Computed properties of Mn2TiMoO7 (Cm)

This crystal was modelled from Mn2GeMoO7 (Cm; itself made from Mn2V2O7 by substitution) by replacing Ge by Ti.

How was it computed?
PBEsol: plane-wave DFT (Quantum ESPRESSO), gave the structure
r2SCANh: hybrid DFT (VASP), at the PBEsol geometry

Computing times, on virtual CPUs of a shared server
Method | k-points | One run
PBEsol (Quantum ESPRESSO) | 5×5×6 | 4.4 min on 8 CPUs
mBJ (VASP) | 5×5×6 | not given
r2SCANh (VASP) | 3×3×3 | not given
One run is the wall time to compute the 11-atom cell from scratch, at fixed geometry with those k-points, plus any analysis of its bands, orbitals and charges, which differs between methods.

The r2SCANh k-mesh misses a band edge, which was reached by a step of 0.18 eV along the PBEsol bands. The formation energy's elemental references include antiferromagnetic fcc Mn. The spins were started parallel, and another order may lie lower.

Where are the atoms?
{"space_group": "Cm (No. 8)", "abc_angstrom": [6.448, 8.733, 5.203], "angles": [90, 101.9, 90], "sites": [["O", "2a", 0.4982, 0, 0.5003], ["O", "4b", 0.2765, 0.1712, 0.7959], ["O", "4b", 0.2239, 0.3266, 0.1957], ["O", "2a", 0.0702, 0, 0.2778], ["O", "2a", 0.9394, 0, 0.7265], ["Mn", "4b", 0.4916, 0.3129, 0.0089], ["Ti", "2a", 0.7576, 0, 0.3887], ["Mo", "2a", 0.2507, 0, 0.6057]]}

What is known of its stability?
At 0 K, the machine-learned potential MACE-MPA-0 finds no imaginary vibration in a supercell of 22 atoms.

What does the calculation predict?
Band gap (eV): PBEsol gives 0.34, r2SCANh gives 1.36
Formation energy (eV/atom): PBEsol gives −2.096
Spin moment per atom (μB): PBEsol gives 0.91, r2SCANh gives 0.91
Volume per atom (Å³): PBEsol gives 13.03

In PBEsol the valence edge is mainly Mn d and O p; the conduction edge is mainly Mo d and Ti d. The machine-learned potential MACE-MPA-0 disagrees on the volume per atom, giving 14.36 Å³.